Relaxed structures: Ta2Nb2CN3

Films of Ta2Nb2CN3 with (11-20) faces were cut to different thicknesses. Each has the bulk's composition, and bare surfaces. Indices refer to the conventional cell of the ordered crystal (P-3m1). The in-plane lattice was held at the bulk's, and all atoms relaxed.

The (11-20) surface of Ta2Nb2CN3 (P-3m1), 4.6 Å film, relaxed in r2SCAN:
24
Lattice="10.5218 0 0 0 5.3918 0 0 0 16.0609" pbc="T T F"
C 5.261 2.696 6.44
N 0 2.696 6.493
Ta 9.439 0.952 6.574
Ta 1.082 4.44 6.574
N 2.544 0.578 6.652
Nb 6.574 1.048 6.679
Nb 3.947 4.344 6.679
N 7.978 4.814 6.652
N 0 0 8.03
C 5.261 0 8.03
Ta 1.341 1.628 8.03
Nb 4.043 1.713 8.03
N 7.935 1.94 8.03
N 2.587 3.451 8.03
Nb 6.479 3.678 8.03
Ta 9.181 3.764 8.03
N 2.544 0.578 9.409
Nb 6.574 1.048 9.382
Nb 3.947 4.344 9.382
N 7.978 4.814 9.409
Ta 9.439 0.952 9.487
Ta 1.082 4.44 9.487
N 0 2.696 9.568
C 5.261 2.696 9.621

The (11-20) surface of Ta2Nb2CN3 (P-3m1), 4.6 Å film, relaxed in PBEsol:
24
Lattice="10.6653 0 0 0 5.3015 0 0 0 16.0609" pbc="T T F"
N 0 2.651 6.46
C 5.333 2.651 6.451
Ta 9.497 0.989 6.645
Ta 1.168 4.312 6.645
N 2.589 0.599 6.666
Nb 6.622 0.978 6.664
Nb 4.043 4.323 6.664
N 8.076 4.703 6.666
N 0 0 8.03
C 5.333 0 8.03
Ta 1.341 1.626 8.03
Nb 4.076 1.706 8.03
N 8.027 1.843 8.03
N 2.638 3.458 8.03
Nb 6.59 3.596 8.03
Ta 9.324 3.676 8.03
N 2.589 0.599 9.395
Nb 6.622 0.978 9.397
Ta 9.497 0.989 9.416
Ta 1.168 4.312 9.416
Nb 4.043 4.323 9.397
N 8.076 4.703 9.395
N 0 2.651 9.601
C 5.333 2.651 9.61

The (11-20) surface of Ta2Nb2CN3 (P-3m1), 6.1 Å film, relaxed in r2SCAN:
32
Lattice="10.5218 0 0 0 5.3918 0 0 0 17.5914" pbc="T T F"
N 0 2.696 6.297
C 5.261 2.696 6.406
N 2.564 0.623 6.691
Nb 6.572 1.021 6.73
Ta 9.419 1.01 6.675
Ta 1.103 4.382 6.675
Nb 3.95 4.371 6.73
N 7.958 4.769 6.691
Ta 1.27 1.711 7.811
Ta 9.252 3.681 7.811
Nb 4.026 1.728 7.89
Nb 6.496 3.664 7.89
C 5.261 0 8.03
N 8.022 1.851 8.004
N 2.5 3.541 8.004
N 0 0 8.186
N 0 2.696 9.406
N 2.5 0.845 9.587
C 5.261 2.696 9.561
N 8.022 4.547 9.587
Nb 6.496 0.968 9.702
Nb 4.026 4.424 9.702
Ta 9.252 0.985 9.78
Ta 1.27 4.407 9.78
Ta 1.103 1.686 10.917
Nb 3.95 1.675 10.862
N 7.958 2.073 10.901
N 2.564 3.319 10.901
Nb 6.572 3.717 10.862
Ta 9.419 3.706 10.917
C 5.261 0 11.185
N 0 0 11.294

The (11-20) surface of Ta2Nb2CN3 (P-3m1), 6.1 Å film, relaxed in PBEsol:
32
Lattice="10.6653 0 0 0 5.3015 0 0 0 17.5914" pbc="T T F"
N 0 2.651 6.375
C 5.333 2.651 6.432
N 2.603 0.618 6.72
Nb 6.654 0.987 6.739
Ta 9.51 0.991 6.731
Ta 1.155 4.31 6.731
Nb 4.012 4.315 6.739
N 8.062 4.683 6.72
Ta 1.298 1.688 7.865
Nb 4.086 1.699 7.909
Nb 6.579 3.603 7.909
Ta 9.368 3.613 7.865
C 5.333 0 8.033
N 8.087 1.827 8.009
N 2.578 3.475 8.009
N 0 0 8.148
N 0 2.651 9.443
N 2.578 0.824 9.583
C 5.333 2.651 9.559
N 8.087 4.477 9.583
Nb 6.579 0.952 9.682
Ta 9.368 0.962 9.727
Ta 1.298 4.339 9.727
Nb 4.086 4.35 9.682
Ta 1.155 1.66 10.86
Nb 4.012 1.664 10.853
N 8.062 2.032 10.871
N 2.603 3.269 10.871
Nb 6.654 3.638 10.853
Ta 9.51 3.642 10.86
N 0 0 11.216
C 5.333 0 11.16

The (11-20) surface of Ta2Nb2CN3 (P-3m1), 7.7 Å film, relaxed in r2SCAN:
40
Lattice="10.5218 0 0 0 5.3918 0 0 0 19.1219" pbc="T T F"
N 0 2.696 6.309
C 5.261 2.696 6.393
Ta 9.462 1.004 6.598
Ta 1.06 4.388 6.598
N 2.551 0.646 6.709
Nb 6.595 1.023 6.683
Nb 3.926 4.368 6.683
N 7.97 4.746 6.709
Ta 1.295 1.722 7.839
Ta 9.227 3.67 7.839
C 5.261 0 7.948
Nb 4.023 1.726 7.866
Nb 6.498 3.666 7.866
N 7.946 1.835 8.046
N 2.576 3.557 8.046
N 0 0 8.114
N 2.459 0.855 9.561
Nb 6.433 0.974 9.561
Ta 9.274 0.976 9.561
N 0 2.696 9.561
C 5.261 2.696 9.561
Ta 1.248 4.416 9.561
Nb 4.089 4.418 9.561
N 8.063 4.537 9.561
N 0 0 11.008
N 7.946 1.835 11.076
N 2.576 3.557 11.076
C 5.261 0 11.174
Ta 1.295 1.722 11.283
Nb 4.023 1.726 11.256
Nb 6.498 3.666 11.256
Ta 9.227 3.67 11.283
N 2.551 0.646 12.413
Nb 6.595 1.023 12.439
Nb 3.926 4.368 12.439
N 7.97 4.746 12.413
Ta 9.462 1.004 12.524
Ta 1.06 4.388 12.524
C 5.261 2.696 12.729
N 0 2.696 12.813

The (11-20) surface of Ta2Nb2CN3 (P-3m1), 7.7 Å film, relaxed in PBEsol:
40
Lattice="10.6653 0 0 0 5.3015 0 0 0 19.1219" pbc="T T F"
N 0 2.651 6.365
C 5.333 2.651 6.43
N 2.593 0.638 6.733
Nb 6.678 0.988 6.704
Ta 9.554 0.983 6.652
Ta 1.111 4.318 6.652
Nb 3.988 4.314 6.704
N 8.073 4.664 6.733
Ta 1.312 1.698 7.889
Nb 4.075 1.703 7.897
Nb 6.591 3.598 7.897
Ta 9.354 3.604 7.889
C 5.333 0 7.962
N 0 0 8.106
N 8.042 1.797 8.061
N 2.624 3.504 8.061
N 2.532 0.863 9.561
Nb 6.524 0.944 9.561
Ta 9.388 0.934 9.561
N 0 2.651 9.561
C 5.333 2.651 9.561
Ta 1.277 4.368 9.561
Nb 4.142 4.357 9.561
N 8.133 4.439 9.561
N 0 0 11.016
N 8.042 1.797 11.06
N 2.624 3.504 11.06
C 5.333 0 11.16
Ta 1.312 1.698 11.233
Nb 4.075 1.703 11.225
Nb 6.591 3.598 11.225
Ta 9.354 3.604 11.233
N 2.593 0.638 12.389
Nb 6.678 0.988 12.418
Nb 3.988 4.314 12.418
N 8.073 4.664 12.389
Ta 9.554 0.983 12.47
Ta 1.111 4.318 12.47
C 5.333 2.651 12.692
N 0 2.651 12.757
